Relaxed structures: GeSb2Te4

Hydrostatic pressure was applied to GeSb2Te4. The atoms and the lattice relaxed at each pressure.

GeSb2Te4 (I-4m2), at 0.5 GPa, relaxed in PBEsol (VASP):
{"group": "I-4m2", "cell": {"a": 5.998, "c": 11.825}, "sites": [["Ge", "2a", 0, 0, 0], ["Sb", "2b", 0, 0, 0.5], ["Sb", "2d", 0, 0.5, 0.75], ["Te", "4e", 0, 0, 0.2452], ["Te", "4f", 0, 0.5, 0.0071]]}

GeSb2Te4 (I-4m2), at 1.5 GPa, relaxed in PBEsol (VASP):
{"group": "I-4m2", "cell": {"a": 5.964, "c": 11.733}, "sites": [["Ge", "2a", 0, 0, 0], ["Sb", "2b", 0, 0, 0.5], ["Sb", "2d", 0, 0.5, 0.75], ["Te", "4e", 0, 0, 0.2449], ["Te", "4f", 0, 0.5, 0.0091]]}

GeSb2Te4 (I-4m2), at 2 GPa, relaxed in PBEsol (VASP):
{"group": "I-4m2", "cell": {"a": 5.947, "c": 11.69}, "sites": [["Ge", "2a", 0, 0, 0], ["Sb", "2b", 0, 0, 0.5], ["Sb", "2d", 0, 0.5, 0.75], ["Te", "4e", 0, 0, 0.2447], ["Te", "4f", 0, 0.5, 0.01]]}
